Relaxed structures: Ca2Ni4InSb3

One point defect at a time was put into Ca2Ni4InSb3: Ca vacancy; Ni vacancy (site 1 of 3); Sb-on-Ni antisite (site 2 of 3). The perfect cell has 30 atoms. Its lattice was held, and the atoms relaxed.

Ca2Ni4InSb3 (P-4m2), relaxed in r2SCAN:
{"group": "P-4m2", "cell": {"a": 4.34, "c": 10.329}, "sites": [["Ca", "2g", 0, 0.5, 0.761], ["In", "1c", 0.5, 0.5, 0.5], ["Ni", "1a", 0, 0, 0], ["Ni", "1b", 0.5, 0.5, 0], ["Ni", "2g", 0, 0.5, 0.3676], ["Sb", "1d", 0, 0, 0.5], ["Sb", "2g", 0, 0.5, 0.1275]]}

Ca2Ni4InSb3 (P-4m2), relaxed in PBEsol:
{"group": "P-4m2", "cell": {"a": 4.311, "c": 10.256}, "sites": [["Ca", "2g", 0, 0.5, 0.7613], ["In", "1c", 0.5, 0.5, 0.5], ["Ni", "1a", 0, 0, 0], ["Ni", "1b", 0.5, 0.5, 0], ["Ni", "2g", 0, 0.5, 0.3671], ["Sb", "1d", 0, 0, 0.5], ["Sb", "2g", 0, 0.5, 0.1275]]}

Ca2Ni4InSb3 (P-4m2), relaxed in r2SCAN+rVV10:
{"group": "P-4m2", "cell": {"a": 4.32, "c": 10.296}, "sites": [["Ca", "2g", 0, 0.5, 0.7604], ["In", "1c", 0.5, 0.5, 0.5], ["Ni", "1a", 0, 0, 0], ["Ni", "1b", 0.5, 0.5, 0], ["Ni", "2g", 0, 0.5, 0.3674], ["Sb", "1d", 0, 0, 0.5], ["Sb", "2g", 0, 0.5, 0.1278]]}

A neutral Ca vacancy in Ca2Ni4InSb3 (P-4m2), 30-atom cell, relaxed in r2SCAN:
29
Lattice="-4.3403 -4.3403 0 -8.6806 4.3403 0 0 0 -10.3293" pbc="T T T"
Ni -6.51 -2.17 -10.313
Ni -4.34 0 -10.305
Sb -10.851 0 -8.963
Sb -6.558 0.045 -9.021
Sb -2.122 -0.045 -9.021
Ca -8.656 -2.181 -7.859
Ca -4.365 -2.159 -7.859
Ni -10.851 0 -6.504
Ni -6.479 -0.044 -6.538
Ni -2.201 0.044 -6.538
Sb -8.675 0.007 -5.196
Sb -0.006 -0.007 -5.196
In -10.818 2.189 -5.212
In -6.544 2.152 -5.212
In -6.51 -2.17 -5.124
Sb -4.34 0 -5.149
Ni -4.316 -2.183 -3.799
Ni -8.681 2.17 -3.772
Ni -4.365 2.183 -3.799
Ca -10.851 0 -2.499
Ca -6.526 0.009 -2.47
Ca -2.155 -0.009 -2.47
Sb -4.354 -2.153 -1.319
Sb -8.681 2.17 -1.271
Sb -4.327 2.153 -1.319
Ni -12.968 0.036 -0.006
Ni -8.734 -0.036 -0.006
Ni -10.884 2.121 0
Ni -6.477 2.219 0

A neutral Ca vacancy in Ca2Ni4InSb3 (P-4m2), 30-atom cell, relaxed in PBEsol:
29
Lattice="-4.311 -4.311 0 -8.6219 4.3109 0 0 0 -10.2557" pbc="T T T"
Ni -6.466 -2.155 -10.232
Ni -4.311 0 -10.226
Sb -2.094 -0.059 -8.965
Sb -6.528 0.059 -8.965
Sb -10.777 0 -8.881
Ca -4.343 -2.135 -7.809
Ca -4.279 2.135 -7.809
Ni -6.434 -0.049 -6.502
Ni -2.188 0.049 -6.502
Ni -10.777 0 -6.447
Sb -8.613 0.008 -5.159
Sb -0.009 -0.009 -5.159
In -6.499 2.132 -5.174
In -10.744 2.178 -5.174
In -6.466 -2.155 -5.084
Sb -4.311 0 -5.114
Ni -4.284 -2.168 -3.772
Ni -4.337 2.168 -3.772
Ni -8.622 2.155 -3.731
Ca -10.777 0 -2.478
Ca -6.487 0.014 -2.447
Ca -2.135 -0.014 -2.447
Sb -4.334 -2.129 -1.317
Sb -4.288 2.129 -1.317
Sb -8.622 2.155 -1.248
Ni -12.865 0.049 -0.011
Ni -8.69 -0.049 -0.011
Ni -10.824 2.091 -0.008
Ni -6.419 2.22 -0.008

A neutral Ca vacancy in Ca2Ni4InSb3 (P-4m2), 30-atom cell, relaxed in r2SCAN+rVV10:
29
Lattice="-4.3197 -4.3197 0 -8.6395 4.3197 0 0 0 -10.2965" pbc="T T T"
Ni -6.48 -2.16 -10.278
Ni -4.32 0 -10.271
Sb -6.532 0.049 -8.989
Sb -2.108 -0.049 -8.989
Sb -10.799 0 -8.928
Ca -4.345 -2.146 -7.829
Ca -4.294 2.146 -7.829
Ni -10.799 0 -6.484
Ni -6.449 -0.045 -6.52
Ni -2.191 0.045 -6.52
Sb -8.633 0.008 -5.181
In -6.513 2.141 -5.197
In -10.766 2.179 -5.197
Sb -8.646 4.312 -5.181
In -6.48 -2.16 -5.105
Sb -4.32 0 -5.132
Ni -4.293 -2.172 -3.785
Ni -8.639 2.16 -3.758
Ni -4.346 2.172 -3.785
Ca -10.799 0 -2.497
Ca -6.495 0.009 -2.466
Ca -2.145 -0.009 -2.466
Sb -4.334 -2.142 -1.318
Sb -4.305 2.142 -1.318
Sb -8.639 2.16 -1.271
Ni -12.904 0.036 -0.006
Ni -8.695 -0.036 -0.006
Ni -10.832 2.108 -0.001
Ni -6.447 2.212 -0.001

A neutral Ni vacancy (site 1 of 3) in Ca2Ni4InSb3 (P-4m2), 30-atom cell, relaxed in r2SCAN:
{"group": "C222", "cell": {"a": 6.138, "b": 18.414, "c": 10.329}, "sites": [["Ca", "4k", 0.25, 0.25, 0.7593], ["Ca", "8l", 0.2495, 0.4179, 0.2342], ["In", "2c", 0, 0.5, 0.5], ["In", "4h", 0, 0.1651, 0.5], ["Ni", "2b", 0, 0.5, 0], ["Ni", "4g", 0, 0.17, 0], ["Ni", "4g", 0, 0.3295, 0], ["Ni", "4k", 0.25, 0.25, 0.3718], ["Ni", "8l", 0.2495, 0.0823, 0.6368], ["Sb", "2d", 0, 0, 0.5], ["Sb", "4h", 0, 0.3345, 0.5], ["Sb", "4k", 0.25, 0.25, 0.1323], ["Sb", "8l", 0.2495, 0.0848, 0.8785]]}

A neutral Ni vacancy (site 1 of 3) in Ca2Ni4InSb3 (P-4m2), 30-atom cell, relaxed in PBEsol:
{"group": "C222", "cell": {"a": 6.097, "b": 18.29, "c": 10.256}, "sites": [["Ca", "4k", 0.25, 0.25, 0.76], ["Ca", "8l", 0.2467, 0.4175, 0.2351], ["In", "2c", 0, 0.5, 0.5], ["In", "4h", 0, 0.165, 0.5], ["Ni", "2b", 0, 0.5, 0], ["Ni", "4g", 0, 0.1707, 0], ["Ni", "4g", 0, 0.3303, 0], ["Ni", "4k", 0.25, 0.25, 0.3716], ["Ni", "8l", 0.2494, 0.0822, 0.6379], ["Sb", "2d", 0, 0, 0.5], ["Sb", "4h", 0, 0.3346, 0.5], ["Sb", "4k", 0.25, 0.25, 0.1325], ["Sb", "8l", 0.2454, 0.0838, 0.8799]]}

A neutral Ni vacancy (site 1 of 3) in Ca2Ni4InSb3 (P-4m2), 30-atom cell, relaxed in r2SCAN+rVV10:
{"group": "C222", "cell": {"a": 6.109, "b": 18.327, "c": 10.296}, "sites": [["Ca", "4k", 0.25, 0.25, 0.7588], ["Ca", "8l", 0.2488, 0.4178, 0.235], ["In", "2c", 0, 0.5, 0.5], ["In", "4h", 0, 0.1651, 0.5], ["Ni", "2b", 0, 0.5, 0], ["Ni", "4g", 0, 0.1702, 0], ["Ni", "4g", 0, 0.3298, 0], ["Ni", "4k", 0.25, 0.25, 0.3717], ["Ni", "8l", 0.2495, 0.0823, 0.6372], ["Sb", "2d", 0, 0, 0.5], ["Sb", "4h", 0, 0.3346, 0.5], ["Sb", "4k", 0.25, 0.25, 0.1326], ["Sb", "8l", 0.248, 0.0844, 0.8788]]}

A neutral Sb-on-Ni antisite (site 2 of 3) in Ca2Ni4InSb3 (P-4m2), 30-atom cell, relaxed in r2SCAN:
30
Lattice="-4.3403 -4.3403 0 -8.6806 4.3403 0 0 0 -10.3293" pbc="T T T"
Ni -6.556 -2.24 -10.302
Ni -2.361 -2.092 -10.324
Ni -4.189 -0.038 -10.326
Sb -2.056 -0.019 -8.972
Sb -6.359 -0.24 -8.873
Sb -10.665 0.276 -8.88
Ca -4.26 -2.217 -7.797
Ca -4.33 2.141 -7.848
Ca -8.577 2.264 -7.648
Ni -10.844 0.014 -6.481
Ni -6.497 -0.009 -6.481
Ni -2.173 0.006 -6.51
Sb -4.356 -4.31 -5.169
In -6.526 -2.17 -5.155
In -2.199 -2.16 -5.159
Sb -8.675 -0.026 -5.174
Sb -4.336 0.001 -5.158
In -6.47 2.166 -5.175
Ni -8.676 2.168 -3.939
Ni -4.368 -2.167 -3.799
Ni -4.342 2.171 -3.778
Ca -11.013 -0.111 -2.602
Ca -6.51 0.025 -2.555
Ca -2.302 0.059 -2.528
Sb -9.161 2.134 -1.591
Sb -4.438 -2.212 -1.332
Sb -8.594 -2.127 -1.35
Ni -8.454 0.149 -0.01
Sb -6.857 2.192 -0.018
Ni -8.511 4.198 -0.026

A neutral Sb-on-Ni antisite (site 2 of 3) in Ca2Ni4InSb3 (P-4m2), 30-atom cell, relaxed in PBEsol:
30
Lattice="-4.311 -4.311 0 -8.6219 4.3109 0 0 0 -10.2557" pbc="T T T"
Ni -6.53 -2.241 -10.232
Ni -2.378 -2.08 -10.249
Sb -2.033 -0.026 -8.911
Sb -6.309 -0.259 -8.813
Sb -10.572 0.283 -8.821
Ca -4.304 2.12 -7.791
Ca -4.224 -2.21 -7.738
Ca -8.51 2.255 -7.598
Ni -2.156 0 -6.47
Ni -10.773 0.017 -6.439
Ni -6.456 -0.003 -6.44
Sb -4.327 -4.283 -5.127
In -6.479 -2.155 -5.128
In -2.176 -2.146 -5.111
Sb -8.617 -0.018 -5.136
Sb -4.306 0 -5.129
In -6.43 2.156 -5.139
Ni -8.609 2.155 -3.885
Ni -4.338 -2.148 -3.772
Ni -4.311 2.156 -3.765
Ca -10.94 -0.105 -2.575
Ca -6.47 0.035 -2.542
Ca -2.289 0.053 -2.512
Sb -9.105 2.122 -1.549
Sb -8.539 -2.107 -1.358
Sb -4.431 -2.191 -1.329
Ni -4.168 -0.019 -0.002
Ni -8.4 0.117 -0.009
Sb -6.785 2.167 -0.008
Ni -8.443 4.198 -0.02

A neutral Sb-on-Ni antisite (site 2 of 3) in Ca2Ni4InSb3 (P-4m2), 30-atom cell, relaxed in r2SCAN+rVV10:
30
Lattice="-4.3197 -4.3197 0 -8.6395 4.3197 0 0 0 -10.2965" pbc="T T T"
Ni -6.524 -2.231 -10.271
Ni -2.346 -2.083 -10.291
Ni -4.173 -0.036 -10.294
Sb -2.046 -0.019 -8.94
Sb -6.33 -0.24 -8.844
Sb -10.615 0.275 -8.848
Ca -4.241 -2.204 -7.766
Ca -4.311 2.131 -7.818
Ca -8.535 2.251 -7.623
Ni -10.794 0.013 -6.461
Ni -6.467 -0.008 -6.464
Ni -2.164 0.005 -6.491
Sb -4.337 -4.289 -5.152
Sb -8.634 -0.026 -5.158
In -6.44 2.155 -5.159
In -6.496 -2.159 -5.14
In -2.187 -2.15 -5.14
Sb -4.316 0.001 -5.142
Ni -8.631 2.158 -3.923
Ni -4.347 -2.156 -3.785
Ni -4.322 2.161 -3.766
Ca -10.957 -0.112 -2.597
Ca -6.479 0.027 -2.549
Ca -2.289 0.059 -2.526
Sb -9.116 2.124 -1.586
Sb -4.415 -2.202 -1.331
Sb -8.554 -2.115 -1.348
Ni -8.42 0.147 -0.01
Sb -6.817 2.182 -0.017
Ni -8.475 4.18 -0.025
